Relaxed structures: Sr3Ru2O7

Biaxial strain was applied to Sr3Ru2O7 in the (110) plane. Positive strain is tensile. The atoms and the rest of the lattice relaxed, so that the only stress is the imposed one.

Sr3Ru2O7 (I4/mmm), -2% biaxial strain in the (110) plane, spin-polarized, relaxed in r2SCAN:
{"group": "Fmmm", "cell": {"a": 5.459, "b": 5.664, "c": 19.892}, "sites": [["O", "4b", 0, 0, 0.5], ["O", "8i", 0, 0, 0.303], ["O", "16j", 0.25, 0.25, 0.0964], ["Ru", "8i", 0, 0, 0.402], ["Sr", "4a", 0, 0, 0], ["Sr", "8i", 0, 0, 0.1838]]}

Sr3Ru2O7 (I4/mmm), -2% biaxial strain in the (110) plane, spin-polarized, relaxed in PBEsol:
{"group": "Fmmm", "cell": {"a": 5.403, "b": 5.627, "c": 19.859}, "sites": [["O", "4b", 0, 0, 0.5], ["O", "8i", 0, 0, 0.3027], ["O", "16j", 0.25, 0.25, 0.0965], ["Ru", "8i", 0, 0, 0.4017], ["Sr", "4a", 0, 0, 0], ["Sr", "8i", 0, 0, 0.184]]}

Sr3Ru2O7 (I4/mmm), -1% biaxial strain in the (110) plane, spin-polarized, relaxed in r2SCAN:
{"group": "Fmmm", "cell": {"a": 5.515, "b": 5.616, "c": 20.095}, "sites": [["O", "4b", 0, 0, 0.5], ["O", "8i", 0, 0, 0.3037], ["O", "16j", 0.25, 0.25, 0.0964], ["Ru", "8i", 0, 0, 0.4022], ["Sr", "4a", 0, 0, 0], ["Sr", "8i", 0, 0, 0.1839]]}

Sr3Ru2O7 (I4/mmm), -1% biaxial strain in the (110) plane, spin-polarized, relaxed in PBEsol:
{"group": "Fmmm", "cell": {"a": 5.458, "b": 5.571, "c": 20.062}, "sites": [["O", "4b", 0, 0, 0.5], ["O", "8i", 0, 0, 0.3032], ["O", "16j", 0.25, 0.25, 0.0967], ["Ru", "8i", 0, 0, 0.4019], ["Sr", "4a", 0, 0, 0], ["Sr", "8i", 0, 0, 0.1843]]}

Sr3Ru2O7 (I4/mmm), +1% biaxial strain in the (110) plane, spin-polarized, relaxed in r2SCAN:
{"group": "Fmmm", "cell": {"a": 5.526, "b": 5.627, "c": 20.501}, "sites": [["O", "4b", 0, 0, 0.5], ["O", "8i", 0, 0, 0.305], ["O", "16j", 0.25, 0.25, 0.0964], ["Ru", "8i", 0, 0, 0.4027], ["Sr", "4a", 0, 0, 0], ["Sr", "8i", 0, 0, 0.1839]]}

Sr3Ru2O7 (I4/mmm), +1% biaxial strain in the (110) plane, spin-polarized, relaxed in PBEsol (doubtful):
{"group": "Fmmm", "cell": {"a": 5.435, "b": 5.568, "c": 20.467}, "sites": [["O", "4a", 0, 0, 0], ["O", "8i", 0, 0, 0.1963], ["O", "16j", 0.25, 0.25, 0.0973], ["Ru", "8i", 0, 0, 0.0982], ["Sr", "4b", 0, 0, 0.5], ["Sr", "8i", 0, 0, 0.3149]]}

Sr3Ru2O7 (I4/mmm), +2% biaxial strain in the (110) plane, spin-polarized, relaxed in r2SCAN:
{"group": "Fmmm", "cell": {"a": 5.481, "b": 5.682, "c": 20.704}, "sites": [["O", "4b", 0, 0, 0.5], ["O", "8i", 0, 0, 0.3057], ["O", "16j", 0.25, 0.25, 0.0964], ["Ru", "8i", 0, 0, 0.403], ["Sr", "4a", 0, 0, 0], ["Sr", "8i", 0, 0, 0.1838]]}

Sr3Ru2O7 (I4/mmm), +2% biaxial strain in the (110) plane, spin-polarized, relaxed in PBEsol (doubtful):
{"group": "Fmmm", "cell": {"a": 5.363, "b": 5.623, "c": 20.67}, "sites": [["O", "4b", 0, 0, 0.5], ["O", "8i", 0, 0, 0.3037], ["O", "16j", 0.25, 0.25, 0.0977], ["Ru", "8i", 0, 0, 0.4015], ["Sr", "4a", 0, 0, 0], ["Sr", "8i", 0, 0, 0.1857]]}

Sr3Ru2O7 (I4/mmm), +2% biaxial strain in the (110) plane, other dimensions held, spin-polarized, relaxed in r2SCAN:
{"group": "Fmmm", "cell": {"a": 5.571, "b": 5.682, "c": 20.704}, "sites": [["O", "4b", 0, 0, 0.5], ["O", "8i", 0, 0, 0.3059], ["O", "16j", 0.25, 0.25, 0.0963], ["Ru", "8i", 0, 0, 0.4031], ["Sr", "4a", 0, 0, 0], ["Sr", "8i", 0, 0, 0.1833]]}

Sr3Ru2O7 (I4/mmm), +2% biaxial strain in the (110) plane, other dimensions held, spin-polarized, relaxed in PBEsol:
{"group": "Fmmm", "cell": {"a": 5.513, "b": 5.623, "c": 20.67}, "sites": [["O", "4a", 0, 0, 0], ["O", "8i", 0, 0, 0.1946], ["O", "16j", 0.25, 0.25, 0.0967], ["Ru", "8i", 0, 0, 0.0974], ["Sr", "4b", 0, 0, 0.5], ["Sr", "8i", 0, 0, 0.316]]}
